Relaxed structures: CuAlSiSe4

In CuAlSiSe4, one Cu atom in 6 was replaced by Mg or Ag. All runs used one cell of 42 atoms, in which the atoms and the lattice relaxed.

CuAlSiSe4 (C2), relaxed in PBE:
{"group": "C2", "cell": {"a": 7.776, "b": 10.811, "c": 8.004, "beta": 90.08}, "sites": [["Al", "4c", 0.21, 0.2479, 0.25], ["Cu", "2a", 0, 0.0114, 0], ["Cu", "2b", 0, 0.0114, 0.5], ["Se", "4c", 0.0068, 0.623, 0.7499], ["Se", "4c", 0.035, 0.127, 0.7501], ["Se", "4c", 0.2457, 0.3739, 0.9961], ["Se", "4c", 0.2458, 0.3738, 0.5041], ["Si", "2a", 0, 0.4931, 0], ["Si", "2b", 0, 0.4929, 0.5]]}

Mg substituting for Cu in CuAlSiSe4 (C2), 1 in 6, relaxed in PBE:
{"group": "C2", "cell": {"a": 18.098, "b": 10.723, "c": 11.318, "beta": 110.74}, "sites": [["Al", "4c", 0.0133, 0.914, 0.2708], ["Al", "4c", 0.1538, 0.4193, 0.0584], ["Al", "4c", 0.1813, 0.4218, 0.609], ["Cu", "2a", 0, 0.6526, 0], ["Cu", "4c", 0.1664, 0.6539, 0.833], ["Cu", "4c", 0.1677, 0.1573, 0.33], ["Mg", "2b", 0, 0.1498, 0.5], ["Se", "4c", 0.0729, 0.5422, 0.8959], ["Se", "4c", 0.0797, 0.0448, 0.9143], ["Se", "4c", 0.081, 0.2947, 0.1639], ["Se", "4c", 0.0814, 0.7933, 0.6644], ["Se", "4c", 0.0864, 0.5463, 0.4227], ["Se", "4c", 0.0869, 0.791, 0.1674], ["Se", "4c", 0.0883, 0.2998, 0.6796], ["Se", "4c", 0.098, 0.0329, 0.4323], ["Se", "4c", 0.2387, 0.0413, 0.2257], ["Se", "4c", 0.2483, 0.5451, 0.2447], ["Se", "4c", 0.2491, 0.7924, 0.4973], ["Se", "4c", 0.2494, 0.2935, 0.9986], ["Si", "2a", 0, 0.1743, 0], ["Si", "2b", 0, 0.6727, 0.5], ["Si", "4c", 0.1677, 0.6717, 0.3336], ["Si", "4c", 0.1685, 0.1703, 0.8383]]}

Ag substituting for Cu in CuAlSiSe4 (C2), 1 in 6, relaxed in PBE:
{"group": "C2", "cell": {"a": 17.879, "b": 10.855, "c": 11.219, "beta": 109.88}, "sites": [["Ag", "2b", 0, 0.1494, 0.5], ["Al", "4c", 0.0158, 0.916, 0.2743], ["Al", "4c", 0.1546, 0.4204, 0.0567], ["Al", "4c", 0.1815, 0.4205, 0.6131], ["Cu", "2a", 0, 0.653, 0], ["Cu", "4c", 0.1651, 0.6563, 0.8307], ["Cu", "4c", 0.1656, 0.1566, 0.329], ["Se", "4c", 0.0723, 0.5402, 0.8941], ["Se", "4c", 0.0788, 0.0458, 0.9122], ["Se", "4c", 0.081, 0.7938, 0.6631], ["Se", "4c", 0.081, 0.2952, 0.1639], ["Se", "4c", 0.0874, 0.7886, 0.167], ["Se", "4c", 0.0876, 0.5453, 0.4242], ["Se", "4c", 0.0877, 0.2995, 0.6823], ["Se", "4c", 0.1035, 0.0277, 0.4369], ["Se", "4c", 0.2382, 0.0421, 0.224], ["Se", "4c", 0.2484, 0.7935, 0.0001], ["Se", "4c", 0.2493, 0.5445, 0.2428], ["Se", "4c", 0.2496, 0.7905, 0.4967], ["Si", "2a", 0, 0.1764, 0], ["Si", "2b", 0, 0.6736, 0.5], ["Si", "4c", 0.1682, 0.6717, 0.3334], ["Si", "4c", 0.1684, 0.1757, 0.8384]]}
